Crystal record: TiMn2Cd (P4/mmm)

This crystal was built from TiMn2Al (P4/mmm) by replacing Al by Cd.

PBEsol: plane-wave DFT (VASP), gave the structure
MACE-MPA-0: machine-learned potential, relaxed for itself

Computing times, on virtual CPUs of a shared AMD EPYC server
Method | k-points | One run
PBEsol (VASP) | 9×9×13 | not given
rSCAN (GPAW) | 9×9×13 | 3.3 min on 8 CPUs
TM (VASP) | 9×9×13 | not given
MACE-MPA-0 | n/a | under 1 s on 1 CPU
PBEsol+DMFT (w2dynamics) | 18×14×14 | not given
One run is the wall time to compute the 4-atom cell from scratch, at fixed geometry with those k-points, plus any analysis of its bands, orbitals and charges, which differs between methods. DMFT's k-points and times are for primitive cells, which can have fewer atoms, and one run covers its bands and all the iterations of its loop.

The formation energy's elemental references include antiferromagnetic fcc Mn. Bulk TiMn2Cd was computed with parallel spins. At its relaxed geometry under PBEsol, one antiparallel start ends about 75 meV per magnetic atom higher, and no other order was tried.

data_TiMn2Cd
_symmetry_space_group_name_H-M 'P4/mmm'
_symmetry_Int_Tables_number 123
_cell_length_a 4.098
_cell_length_b 4.098
_cell_length_c 3.44
_cell_angle_alpha 90
_cell_angle_beta 90
_cell_angle_gamma 90
loop_
_atom_site_label
_atom_site_fract_x
_atom_site_fract_y
_atom_site_fract_z
Cd1 0.5 0.5 0
Ti1 0 0 0
Mn1 0 0.5 0.5

Property | Method and value
Formation energy (eV/atom) | MACE-MPA-0 gives 0.130
Volume per atom (Å³) | MACE-MPA-0 gives 15.58
Bulk modulus (GPa) | MACE-MPA-0 gives 100

Dynamical mean-field theory (PBEsol+DMFT in w2dynamics; U = 6 eV and J = 0.76 eV on Mn d; U = 3.7 eV and J = 0.57 eV on Ti d) describes the paramagnet at 600 K. Such results depend on U and J. The paramagnet is a metal whose carriers scatter strongly off the large moments of Mn, so no mass enhancement is given. It has unscreened d moments of up to 2.3 μB.

At 0 K, PBEsol finds no imaginary vibration at the zone centre. In PBEsol it is unstable against its elements.